Relaxed structures: Ca3NbO4

In Ca3NbO4, one Ca atom in 12 was replaced by Na, Mg or Lu. All runs used one cell of 32 atoms, in which the atoms and the lattice relaxed.

Na substituting for Ca in Ca3NbO4 (Pm-3m), 1 in 12, relaxed in PBEsol:
{"group": "I4/mmm", "cell": {"a": 9.207, "c": 9.25}, "sites": [["Ca", "2a", 0, 0, 0], ["Ca", "4c", 0, 0.5, 0], ["Ca", "16n", 0, 0.2475, 0.2519], ["Na", "2b", 0, 0, 0.5], ["Nb", "8h", 0.248, 0.248, 0.5], ["O", "4d", 0, 0.5, 0.25], ["O", "4e", 0, 0, 0.2441], ["O", "8f", 0.25, 0.25, 0.25], ["O", "8i", 0, 0.2508, 0], ["O", "8j", 0, 0.2492, 0.5]]}

Mg substituting for Ca in Ca3NbO4 (Pm-3m), 1 in 12, relaxed in PBEsol:
{"group": "I4/mmm", "cell": {"a": 9.205, "c": 9.181}, "sites": [["Ca", "2a", 0, 0, 0], ["Ca", "4c", 0, 0.5, 0], ["Ca", "16n", 0, 0.249, 0.2516], ["Mg", "2b", 0, 0, 0.5], ["Nb", "8h", 0.2495, 0.2495, 0], ["O", "4d", 0, 0.5, 0.25], ["O", "4e", 0, 0, 0.263], ["O", "8f", 0.25, 0.25, 0.25], ["O", "8i", 0, 0.2486, 0], ["O", "8j", 0, 0.2373, 0.5]]}

Lu substituting for Ca in Ca3NbO4 (Pm-3m), 1 in 12, relaxed in PBEsol:
{"group": "I4/mmm", "cell": {"a": 9.255, "c": 9.241}, "sites": [["Ca", "2a", 0, 0, 0], ["Ca", "4c", 0, 0.5, 0], ["Ca", "16n", 0, 0.2516, 0.2489], ["Lu", "2b", 0, 0, 0.5], ["Nb", "8h", 0.2498, 0.2498, 0.5], ["O", "4d", 0, 0.5, 0.25], ["O", "4e", 0, 0, 0.2598], ["O", "8f", 0.25, 0.25, 0.25], ["O", "8i", 0, 0.249, 0], ["O", "8j", 0, 0.2449, 0.5]]}
